Relaxed structures: SnMoS4

Hydrostatic pressure was applied to SnMoS4. The atoms and the lattice relaxed at each pressure.

SnMoS4 (Imma), unstable to distortion according to a learned potential, relaxed in PBEsol (VASP):
{"group": "Imma", "cell": {"a": 6.545, "b": 7.548, "c": 10.605}, "sites": [["Mo", "4d", 0.25, 0.25, 0.75], ["S", "8h", 0, 0.0145, 0.7451], ["S", "8i", 0.2251, 0.25, 0.9734], ["Sn", "4b", 0, 0, 0.5]]}

SnMoS4 (Imma), unstable to distortion according to a learned potential, relaxed in WC (SIESTA):
{"group": "Imma", "cell": {"a": 6.565, "b": 7.679, "c": 10.658}, "sites": [["Mo", "4d", 0.25, 0.25, 0.75], ["S", "8h", 0, 0.0168, 0.7464], ["S", "8i", 0.2235, 0.25, 0.9737], ["Sn", "4b", 0, 0, 0.5]]}

SnMoS4 (Imma), at 0.5 GPa, relaxed in PBEsol (VASP):
{"group": "Imma", "cell": {"a": 6.534, "b": 7.491, "c": 10.549}, "sites": [["Mo", "4d", 0.25, 0.25, 0.75], ["S", "8h", 0, 0.0124, 0.7458], ["S", "8i", 0.2242, 0.25, 0.9745], ["Sn", "4b", 0, 0, 0.5]]}

SnMoS4 (Imma), at 0.5 GPa, relaxed in WC (SIESTA):
{"group": "Imma", "cell": {"a": 6.554, "b": 7.613, "c": 10.598}, "sites": [["Mo", "4d", 0.25, 0.25, 0.75], ["S", "8h", 0, 0.0145, 0.7472], ["S", "8i", 0.2225, 0.25, 0.9749], ["Sn", "4b", 0, 0, 0.5]]}

SnMoS4 (Imma), at 1 GPa, relaxed in PBEsol (VASP):
{"group": "Imma", "cell": {"a": 6.521, "b": 7.437, "c": 10.497}, "sites": [["Mo", "4d", 0.25, 0.25, 0.75], ["S", "8h", 0, 0.0105, 0.7465], ["S", "8i", 0.2232, 0.25, 0.9756], ["Sn", "4b", 0, 0, 0.5]]}

SnMoS4 (Imma), at 1 GPa, relaxed in WC (SIESTA):
{"group": "Imma", "cell": {"a": 6.542, "b": 7.554, "c": 10.544}, "sites": [["Mo", "4d", 0.25, 0.25, 0.75], ["S", "8h", 0, 0.0125, 0.7479], ["S", "8i", 0.2215, 0.25, 0.976], ["Sn", "4b", 0, 0, 0.5]]}

SnMoS4 (Imma), at 1.5 GPa, relaxed in PBEsol (VASP):
{"group": "Imma", "cell": {"a": 6.509, "b": 7.388, "c": 10.448}, "sites": [["Mo", "4d", 0.25, 0.25, 0.75], ["S", "8h", 0, 0.0086, 0.7472], ["S", "8i", 0.2223, 0.25, 0.9766], ["Sn", "4b", 0, 0, 0.5]]}

SnMoS4 (Imma), at 1.5 GPa, relaxed in WC (SIESTA):
{"group": "Imma", "cell": {"a": 6.53, "b": 7.501, "c": 10.493}, "sites": [["Mo", "4d", 0.25, 0.25, 0.75], ["S", "8h", 0, 0.0106, 0.7486], ["S", "8i", 0.2206, 0.25, 0.977], ["Sn", "4b", 0, 0, 0.5]]}
